Crystal record: YGa2AlO6 (Cm)

YGa2AlO6 was built from Ga3AlO6 (Cm; itself made from Ga2O3 by substitution) by replacing 33.3% of the Ga by In in an ordered pattern, then replacing In by Y.

The DFT code relaxed the cell in PBEsol, with the DFT code's soft PAW datasets, plane waves to 420 eV, Gaussian smearing of 0.02 eV. That geometry also served for the hybrid HSE06. A copy was also relaxed with the machine-learned potential SevenNet-0.

Computing times, on virtual CPUs of a shared Intel Xeon (Granite Rapids) server
Method | k-points | One run
PBEsol | 8×8×4 | 1.9 min on 1 CPU
r2SCAN | 8×8×4 | 62 s on 1 CPU
HSE06 | 5×5×3 | 5.7 min on 1 CPU
SevenNet-0 | n/a | 1.2 s on 1 CPU
One run is the wall time to compute the 10-atom cell from scratch, at fixed geometry with those k-points, plus any analysis of its bands, orbitals and charges, which differs between methods.

The crystal is monoclinic (Cm). Its primitive cell in JSON:
{"lattice_angstrom": [[6.2195, -1.5827, 0.0789], [6.2195, 1.5827, 0.0789], [-1.3293, 0.0, 5.8361]], "species": ["O", "O", "O", "O", "O", "O", "Al", "Y", "Ga", "Ga"], "fractional": [[0.4933, 0.4933, 0.2682], [0.527, 0.527, 0.768], [0.1632, 0.1632, 0.5435], [0.8129, 0.8129, 0.396], [0.8328, 0.8328, 0.9069], [0.151, 0.151, 0.1264], [0.651, 0.651, 0.3113], [0.3496, 0.3496, 0.6684], [0.1072, 0.1072, 0.8117], [0.9122, 0.9122, 0.1996]]}

Property | PBEsol | HSE06 | SevenNet-0
Band gap (eV) | 2.96 | 4.78 | n/a
Formation energy (eV/atom) | −2.555 | n/a | −2.519
Volume per atom (Å³) | 11.52 | n/a | 11.97
Bulk modulus (GPa) | n/a | n/a | 138

In PBEsol the gap is nearly direct; the valence edge is mainly O p; the conduction edge is mainly Ga s and O s.

At 0 K, PBEsol finds no imaginary vibration at the zone centre, though SevenNet-0 finds a vibration that is very soft or unstable.